Relaxed structures: CrAs2

The crystal structure of CrAs2 was changed from C2/m to Pnnm, Cmc21 or pyrite. The composition was held, and the atoms and the lattice relaxed within each structure's symmetry.

CrAs2 (C2/m), relaxed in r2SCAN (VASP):
{"group": "C2/m", "cell": {"a": 8.841, "b": 3.201, "c": 7.399, "beta": 120.07}, "sites": [["As", "4i", 0.0959, 0.5, 0.8968], ["As", "4i", 0.149, 0, 0.5353], ["Cr", "4i", 0.1546, 0, 0.2015]]}

CrAs2 (C2/m), relaxed in OFR2 (VASP):
{"group": "C2/m", "cell": {"a": 8.825, "b": 3.192, "c": 7.356, "beta": 120.01}, "sites": [["As", "4i", 0.096, 0.5, 0.8952], ["As", "4i", 0.1494, 0, 0.5363], ["Cr", "4i", 0.1539, 0, 0.2005]]}

CrAs2 (Pnnm), spin-polarized, not the ground state, relaxed in OFR2 (VASP) (doubtful):
{"group": "Pnnm", "cell": {"a": 5.345, "b": 6.238, "c": 3.058}, "sites": [["As", "4g", 0.1741, 0.3716, 0], ["Cr", "2a", 0, 0, 0]]}

CrAs2 (Cmc21), relaxed in PBEsol (VASP):
{"group": "Cmc2_1", "cell": {"a": 3.042, "b": 11.358, "c": 5.195}, "sites": [["As", "4a", 0, 0.2932, 0.7123], ["As", "4a", 0, 0.4375, 0.3644], ["Cr", "4a", 0, 0.0975, 0.5011]]}

CrAs2 (Cmc21), relaxed in OFR2 (VASP):
{"group": "Cmc2_1", "cell": {"a": 3.062, "b": 11.386, "c": 5.212}, "sites": [["As", "4a", 0, 0.2948, 0.7115], ["As", "4a", 0, 0.4376, 0.3643], ["Cr", "4a", 0, 0.0972, 0.502]]}

CrAs2 (Pa-3), spin-polarized, relaxed in PBEsol (VASP):
{"group": "Pa-3", "cell": {"a": 5.994}, "sites": [["As", "8c", 0.1185, 0.6185, 0.8815], ["Cr", "4a", 0, 0, 0]]}

CrAs2 (Pa-3), spin-polarized, relaxed in OFR2 (VASP):
{"group": "Pa-3", "cell": {"a": 6.026}, "sites": [["As", "8c", 0.1167, 0.6167, 0.8833], ["Cr", "4a", 0, 0, 0]]}
